Relaxed structures: NbNi2

In NbNi2, every Nb atom was replaced by Ti, Mn, Mo or Ta. Each began in the structure of NbNi2, and the atoms and the lattice relaxed within its symmetry.

NbNi2 (Fd-3m), relaxed in LDA (VASP):
{"group": "Fd-3m", "origin": 2, "cell": {"a": 6.659}, "sites": [["Nb", "8a", 0.125, 0.125, 0.125], ["Ni", "16d", 0, 0, 0.5]]}

NbNi2 (Fd-3m), relaxed in OFR2 (VASP):
{"group": "Fd-3m", "origin": 2, "cell": {"a": 6.706}, "sites": [["Nb", "8a", 0.125, 0.125, 0.125], ["Ni", "16d", 0, 0, 0.5]]}

NbNi2 (Fd-3m), relaxed in vdW-DF (SIESTA):
{"group": "Fd-3m", "origin": 2, "cell": {"a": 6.869}, "sites": [["Nb", "8a", 0.125, 0.125, 0.125], ["Ni", "16d", 0, 0, 0.5]]}

TiNi2 (Fd-3m), relaxed in LDA (VASP):
{"group": "Fd-3m", "origin": 2, "cell": {"a": 6.553}, "sites": [["Ni", "16d", 0, 0, 0.5], ["Ti", "8a", 0.125, 0.125, 0.125]]}

TiNi2 (Fd-3m), relaxed in r2SCAN+rVV10 (our DFT code):
{"group": "Fd-3m", "origin": 2, "cell": {"a": 6.626}, "sites": [["Ni", "16d", 0, 0, 0.5], ["Ti", "8a", 0.125, 0.125, 0.125]]}

TiNi2 (Fd-3m), relaxed in OFR2 (VASP):
{"group": "Fd-3m", "origin": 2, "cell": {"a": 6.625}, "sites": [["Ni", "16d", 0, 0, 0.5], ["Ti", "8a", 0.125, 0.125, 0.125]]}

TiNi2 (Fd-3m), relaxed in HSEsol (our DFT code):
{"group": "Fd-3m", "origin": 2, "cell": {"a": 6.576}, "sites": [["Ni", "16d", 0, 0, 0.5], ["Ti", "8a", 0.125, 0.125, 0.125]]}

MnNi2 (Fd-3m), spin-polarized, not the ground state, relaxed in PBEsol (our DFT code):
{"group": "Fd-3m", "origin": 2, "cell": {"a": 6.54}, "sites": [["Mn", "8a", 0.125, 0.125, 0.125], ["Ni", "16d", 0, 0, 0.5]]}

MnNi2 (Fd-3m), spin-polarized, not the ground state, relaxed in LDA (VASP):
{"group": "Fd-3m", "origin": 2, "cell": {"a": 6.447}, "sites": [["Mn", "8a", 0.125, 0.125, 0.125], ["Ni", "16d", 0, 0, 0.5]]}

MnNi2 (Fd-3m), spin-polarized, not the ground state, relaxed in r2SCAN+rVV10 (our DFT code):
{"group": "Fd-3m", "origin": 2, "cell": {"a": 6.586}, "sites": [["Mn", "8a", 0.125, 0.125, 0.125], ["Ni", "16d", 0, 0, 0.5]]}

MnNi2 (Fd-3m), spin-polarized, not the ground state, relaxed in OFR2 (VASP):
{"group": "Fd-3m", "origin": 2, "cell": {"a": 6.56}, "sites": [["Mn", "8a", 0.125, 0.125, 0.125], ["Ni", "16d", 0, 0, 0.5]]}

MnNi2 (Fd-3m), spin-polarized, not the ground state, relaxed in HSE06 (our DFT code):
{"group": "Fd-3m", "origin": 2, "cell": {"a": 6.699}, "sites": [["Mn", "8a", 0.125, 0.125, 0.125], ["Ni", "16d", 0, 0, 0.5]]}

MnNi2 (Fd-3m), spin-polarized, not the ground state, relaxed in HSEsol (our DFT code):
{"group": "Fd-3m", "origin": 2, "cell": {"a": 6.618}, "sites": [["Mn", "8a", 0.125, 0.125, 0.125], ["Ni", "16d", 0, 0, 0.5]]}

MoNi2 (Fd-3m), relaxed in LDA (VASP):
{"group": "Fd-3m", "origin": 2, "cell": {"a": 6.516}, "sites": [["Mo", "8a", 0.125, 0.125, 0.125], ["Ni", "16d", 0, 0, 0.5]]}

MoNi2 (Fd-3m), relaxed in r2SCAN+rVV10 (our DFT code):
{"group": "Fd-3m", "origin": 2, "cell": {"a": 6.574}, "sites": [["Mo", "8a", 0.125, 0.125, 0.125], ["Ni", "16d", 0, 0, 0.5]]}

MoNi2 (Fd-3m), relaxed in OFR2 (VASP):
{"group": "Fd-3m", "origin": 2, "cell": {"a": 6.573}, "sites": [["Mo", "8a", 0.125, 0.125, 0.125], ["Ni", "16d", 0, 0, 0.5]]}

MoNi2 (Fd-3m), relaxed in HSE06 (our DFT code) (doubtful: a missing or small moment may come from starting with too little spin, or none):
{"group": "Fd-3m", "origin": 2, "cell": {"a": 6.574}, "sites": [["Mo", "8a", 0.125, 0.125, 0.125], ["Ni", "16d", 0, 0, 0.5]]}

MoNi2 (Fd-3m), relaxed in HSEsol (our DFT code) (doubtful: a missing or small moment may come from starting with too little spin, or none):
{"group": "Fd-3m", "origin": 2, "cell": {"a": 6.52}, "sites": [["Mo", "8a", 0.125, 0.125, 0.125], ["Ni", "16d", 0, 0, 0.5]]}

MoNi2 (Fd-3m), relaxed in vdW-DF (SIESTA):
{"group": "Fd-3m", "origin": 2, "cell": {"a": 6.732}, "sites": [["Mo", "8a", 0.125, 0.125, 0.125], ["Ni", "16d", 0, 0, 0.5]]}

TaNi2 (Fd-3m), relaxed in LDA (VASP):
{"group": "Fd-3m", "origin": 2, "cell": {"a": 6.636}, "sites": [["Ni", "16d", 0, 0, 0.5], ["Ta", "8a", 0.125, 0.125, 0.125]]}

TaNi2 (Fd-3m), relaxed in OFR2 (VASP):
{"group": "Fd-3m", "origin": 2, "cell": {"a": 6.694}, "sites": [["Ni", "16d", 0, 0, 0.5], ["Ta", "8a", 0.125, 0.125, 0.125]]}

TaNi2 (Fd-3m), relaxed in HSEsol (our DFT code):
{"group": "Fd-3m", "origin": 2, "cell": {"a": 6.655}, "sites": [["Ni", "16d", 0, 0, 0.5], ["Ta", "8a", 0.125, 0.125, 0.125]]}

MoNi2 (Fd-3m), held on the lattice of NbNi2, spin-polarized, relaxed in r2SCAN (our DFT code):
{"group": "Fd-3m", "origin": 2, "cell": {"a": 6.733}, "sites": [["Mo", "8a", 0.125, 0.125, 0.125], ["Ni", "16d", 0, 0, 0.5]]}

MoNi2 (Fd-3m), held on the lattice of NbNi2, spin-polarized, relaxed in PBEsol (our DFT code):
{"group": "Fd-3m", "origin": 2, "cell": {"a": 6.701}, "sites": [["Mo", "8a", 0.125, 0.125, 0.125], ["Ni", "16d", 0, 0, 0.5]]}

MoNi2 (Fd-3m), held on the lattice of NbNi2, spin-polarized, relaxed in LDA (VASP):
{"group": "Fd-3m", "origin": 2, "cell": {"a": 6.659}, "sites": [["Mo", "8a", 0.125, 0.125, 0.125], ["Ni", "16d", 0, 0, 0.5]]}

MoNi2 (Fd-3m), held on the lattice of NbNi2, spin-polarized, relaxed in r2SCAN+rVV10 (our DFT code):
{"group": "Fd-3m", "origin": 2, "cell": {"a": 6.713}, "sites": [["Mo", "8a", 0.125, 0.125, 0.125], ["Ni", "16d", 0, 0, 0.5]]}

MoNi2 (Fd-3m), held on the lattice of NbNi2, spin-polarized, relaxed in OFR2 (VASP):
{"group": "Fd-3m", "origin": 2, "cell": {"a": 6.706}, "sites": [["Mo", "8a", 0.125, 0.125, 0.125], ["Ni", "16d", 0, 0, 0.5]]}

MoNi2 (Fd-3m), held on the lattice of NbNi2, spin-polarized, relaxed in HSE06 (our DFT code) (doubtful):
{"group": "Fd-3m", "origin": 2, "cell": {"a": 6.719}, "sites": [["Mo", "8a", 0.125, 0.125, 0.125], ["Ni", "16d", 0, 0, 0.5]]}

MoNi2 (Fd-3m), held on the lattice of NbNi2, spin-polarized, relaxed in HSEsol (our DFT code) (doubtful):
{"group": "Fd-3m", "origin": 2, "cell": {"a": 6.661}, "sites": [["Mo", "8a", 0.125, 0.125, 0.125], ["Ni", "16d", 0, 0, 0.5]]}
